Trigonal SrCa8Pd6 from first principles

The starting structure is a calculated one from the Alexandria database (agm006043531).

r2SCAN: meta-GGA DFT (our DFT code), gave the structure
HSE06: hybrid DFT (our DFT code), at the r2SCAN geometry
PBEsol: plane-wave DFT (our DFT code), relaxed for itself
PET-OMat-S: machine-learned potential, relaxed for itself

Computing times, on virtual CPUs of a shared AMD EPYC server
Method | k-points | One run
r2SCAN (our DFT code) | 5×5×5 | 1.7 min on 1 CPU
r2SCAN (VASP) | 5×5×5 | not given
PBEsol (our DFT code) | 5×5×5 | 70 s on 1 CPU
r2SCAN (our DFT code, second run) | 5×5×5 | 69 s on 1 CPU
SCAN+rVV10 (VASP) | 5×5×5 | not given
HSE06 (our DFT code) | 5×5×5 | 1.8 min on 12 CPUs
PET-OMat-S | n/a | under 1 s on 1 CPU
One run is the wall time to compute the 15-atom cell from scratch, at fixed geometry with those k-points, plus any analysis of its bands, orbitals and charges, which differs between methods.

HSE06 tends to make a metal's bands too wide and its moments too large, so a GGA is often nearer to measurement. The density of states is a broadened average over interpolated bands, and can be 20% or more from the value at the Fermi level itself.

Formation energy (eV/atom): r2SCAN gives −0.551, PBEsol gives −0.510, PET-OMat-S gives −0.558
Volume per atom (Å³): r2SCAN gives 26.54, PBEsol gives 25.71, PET-OMat-S gives 27.29
Bulk modulus (GPa): PBEsol gives 44, PET-OMat-S gives 38
Density of states within 0.4 eV of E_F (states/eV per atom): r2SCAN gives 0.44, HSE06 gives 0.39, PBEsol gives 0.45
Shear modulus (GPa): PBEsol gives 19, PET-OMat-S gives 15
Debye temperature from elasticity (K): PBEsol gives 231, PET-OMat-S gives 210
Highest phonon at Γ (cm⁻¹): PBEsol gives 222, PET-OMat-S gives 212

It has no band gap in r2SCAN. It has none in HSE06 either.

At 0 K, PBEsol finds no imaginary vibration at the zone centre.

The crystal is trigonal, R-3 (No. 148, hexagonal axes), with a = 8.695 Å, c = 18.244 Å. Its sites are Ca 6c (0, 0, 0.3351), 18f (0.3408, 0.0036, 0.1116); Sr 3a (0, 0, 0); Pd 18f (0.0066, 0.3335, 0.2801).